Relaxed structures: Ti3WAl2

In Ti3WAl2, a fraction x of the Ti atoms was replaced by Nb. Every composition used one cell of 12 atoms with 6 of these sites, and the atoms and the lattice relaxed.

Ti3WAl2 (P4/mmm), relaxed in optB86b-vdW (VASP):
{"group": "P4/mmm", "cell": {"a": 3.224, "c": 9.232}, "sites": [["Al", "2h", 0.5, 0.5, 0.1744], ["Ti", "1a", 0, 0, 0], ["Ti", "2g", 0, 0, 0.3433], ["W", "1d", 0.5, 0.5, 0.5]]}

Ti3WAl2 (P4/mmm), relaxed in TPSS (VASP):
{"group": "P4/mmm", "cell": {"a": 3.22, "c": 9.214}, "sites": [["Al", "2h", 0.5, 0.5, 0.1747], ["Ti", "1a", 0, 0, 0], ["Ti", "2g", 0, 0, 0.3427], ["W", "1d", 0.5, 0.5, 0.5]]}

Ti3WAl2 (P4/mmm), relaxed in HSE12s (our DFT code):
{"group": "P4/mmm", "cell": {"a": 3.23, "c": 9.179}, "sites": [["Al", "2h", 0.5, 0.5, 0.1749], ["Ti", "1a", 0, 0, 0], ["Ti", "2g", 0, 0, 0.3423], ["W", "1d", 0.5, 0.5, 0.5]]}

Ti3WAl2 (P4/mmm), relaxed in vdW-DF-C09 (SIESTA):
{"group": "P4/mmm", "cell": {"a": 3.217, "c": 9.27}, "sites": [["Al", "2h", 0.5, 0.5, 0.1747], ["Ti", "1a", 0, 0, 0], ["Ti", "2g", 0, 0, 0.3445], ["W", "1d", 0.5, 0.5, 0.5]]}

Ti2NbWAl2 (I4mm), relaxed in PBEsol (our DFT code):
{"group": "I4mm", "cell": {"a": 4.624, "c": 17.929}, "sites": [["Al", "4b", 0, 0.5, 0.0851], ["Al", "4b", 0, 0.5, 0.4143], ["Nb", "2a", 0, 0, 0.6688], ["Nb", "2a", 0, 0, 0], ["Ti", "2a", 0, 0, 0.1685], ["Ti", "2a", 0, 0, 0.3306], ["Ti", "2a", 0, 0, 0.5009], ["Ti", "2a", 0, 0, 0.8319], ["W", "4b", 0, 0.5, 0.2502]]}

Ti2NbWAl2 (I4mm), relaxed in r2SCAN-L (VASP):
{"group": "I4mm", "cell": {"a": 4.667, "c": 17.92}, "sites": [["Al", "4b", 0, 0.5, 0.0848], ["Al", "4b", 0, 0.5, 0.4147], ["Nb", "2a", 0, 0, 0.6674], ["Nb", "2a", 0, 0, 0.9999], ["Ti", "2a", 0, 0, 0.1673], ["Ti", "2a", 0, 0, 0.332], ["Ti", "2a", 0, 0, 0.5008], ["Ti", "2a", 0, 0, "5/6"], ["W", "4b", 0, 0.5, 0.2501]]}

Ti3Nb3W2Al4 (I4/mmm), relaxed in PBEsol (our DFT code):
{"group": "I4/mmm", "cell": {"a": 4.66, "c": 17.79}, "sites": [["Al", "8g", 0, 0.5, 0.0841], ["Nb", "2a", 0, 0, 0], ["Nb", "4e", 0, 0, 0.3324], ["Ti", "2b", 0, 0, 0.5], ["Ti", "4e", 0, 0, 0.1671], ["W", "4d", 0, 0.5, 0.25]]}

Ti3Nb3W2Al4 (I4/mmm), relaxed in optB86b-vdW (VASP):
{"group": "I4/mmm", "cell": {"a": 4.691, "c": 17.819}, "sites": [["Al", "8g", 0, 0.5, 0.0838], ["Nb", "2a", 0, 0, 0], ["Nb", "4e", 0, 0, 0.3329], ["Ti", "2b", 0, 0, 0.5], ["Ti", "4e", 0, 0, 0.1667], ["W", "4d", 0, 0.5, 0.25]]}

Ti3Nb3W2Al4 (I4/mmm), relaxed in TPSS (VASP):
{"group": "I4/mmm", "cell": {"a": 4.675, "c": 17.918}, "sites": [["Al", "8g", 0, 0.5, 0.0843], ["Nb", "2a", 0, 0, 0], ["Nb", "4e", 0, 0, 0.3326], ["Ti", "2b", 0, 0, 0.5], ["Ti", "4e", 0, 0, 0.1671], ["W", "4d", 0, 0.5, 0.25]]}

Ti3Nb3W2Al4 (I4/mmm), relaxed in r2SCAN-L (VASP):
{"group": "I4/mmm", "cell": {"a": 4.702, "c": 17.792}, "sites": [["Al", "8g", 0, 0.5, 0.0835], ["Nb", "2a", 0, 0, 0], ["Nb", "4e", 0, 0, 0.3337], ["Ti", "2b", 0, 0, 0.5], ["Ti", "4e", 0, 0, 0.1659], ["W", "4d", 0, 0.5, 0.25]]}

Ti3Nb3W2Al4 (I4/mmm), relaxed in HSE06 (our DFT code):
{"group": "I4/mmm", "cell": {"a": 4.662, "c": 18.0}, "sites": [["Al", "8g", 0, 0.5, 0.0848], ["Nb", "2a", 0, 0, 0], ["Nb", "4e", 0, 0, 0.3316], ["Ti", "2b", 0, 0, 0.5], ["Ti", "4e", 0, 0, 0.1674], ["W", "4d", 0, 0.5, 0.25]]}

Ti3Nb3W2Al4 (I4/mmm), relaxed in HSE12s (our DFT code):
{"group": "I4/mmm", "cell": {"a": 4.658, "c": 17.988}, "sites": [["Al", "8g", 0, 0.5, 0.085], ["Nb", "2a", 0, 0, 0], ["Nb", "4e", 0, 0, 0.3317], ["Ti", "2b", 0, 0, 0.5], ["Ti", "4e", 0, 0, 0.1675], ["W", "4d", 0, 0.5, 0.25]]}

Ti3Nb3W2Al4 (I4/mmm), relaxed in vdW-DF-C09 (SIESTA):
{"group": "I4/mmm", "cell": {"a": 4.672, "c": 17.869}, "sites": [["Al", "8g", 0, 0.5, 0.0841], ["Nb", "2a", 0, 0, 0], ["Nb", "4e", 0, 0, 0.3322], ["Ti", "2b", 0, 0, 0.5], ["Ti", "4e", 0, 0, 0.1674], ["W", "4d", 0, 0.5, 0.25]]}

TiNb5W2Al4 (I4mm), relaxed in PBEsol (our DFT code):
{"group": "I4mm", "cell": {"a": 4.714, "c": 17.627}, "sites": [["Al", "4b", 0, 0.5, 0.0831], ["Al", "4b", 0, 0.5, 0.4165], ["Nb", "2a", 0, 0, 0.0002], ["Nb", "2a", 0, 0, 0.1668], ["Nb", "2a", 0, 0, 0.5008], ["Nb", "2a", 0, 0, 0.6653], ["Nb", "2a", 0, 0, 0.8344], ["Ti", "2a", 0, 0, 0.3329], ["W", "4b", 0, 0.5, 0.2502]]}

TiNb5W2Al4 (I4mm), relaxed in r2SCAN-L (VASP):
{"group": "I4mm", "cell": {"a": 4.753, "c": 17.674}, "sites": [["Al", "4b", 0, 0.5, 0.0826], ["Al", "4b", 0, 0.5, 0.417], ["Nb", "2a", 0, 0, 0.0004], ["Nb", "2a", 0, 0, 0.1658], ["Nb", "2a", 0, 0, 0.5006], ["Nb", "2a", 0, 0, 0.6645], ["Nb", "2a", 0, 0, 0.8352], ["Ti", "2a", 0, 0, 0.3341], ["W", "4b", 0, 0.5, 0.2502]]}

Nb3WAl2 (P4/mmm), relaxed in r2SCAN (our DFT code):
{"group": "P4/mmm", "cell": {"a": 3.374, "c": 8.832}, "sites": [["Al", "2h", 0.5, 0.5, 0.166], ["Nb", "1a", 0, 0, 0], ["Nb", "2g", 0, 0, 0.3304], ["W", "1d", 0.5, 0.5, 0.5]]}

Nb3WAl2 (P4/mmm), relaxed in PBEsol (our DFT code):
{"group": "P4/mmm", "cell": {"a": 3.352, "c": 8.783}, "sites": [["Al", "2h", 0.5, 0.5, 0.1662], ["Nb", "1a", 0, 0, 0], ["Nb", "2g", 0, 0, 0.3306], ["W", "1d", 0.5, 0.5, 0.5]]}

Nb3WAl2 (P4/mmm), relaxed in r2SCAN-L (VASP):
{"group": "P4/mmm", "cell": {"a": 3.378, "c": 8.817}, "sites": [["Al", "2h", 0.5, 0.5, 0.1655], ["Nb", "1a", 0, 0, 0], ["Nb", "2g", 0, 0, 0.3291], ["W", "1d", 0.5, 0.5, 0.5]]}

Nb3WAl2 (P4/mmm), relaxed in HSE06 (our DFT code):
{"group": "P4/mmm", "cell": {"a": 3.358, "c": 8.84}, "sites": [["Al", "2h", 0.5, 0.5, 0.1665], ["Nb", "1a", 0, 0, 0], ["Nb", "2g", 0, 0, 0.3311], ["W", "1d", 0.5, 0.5, 0.5]]}
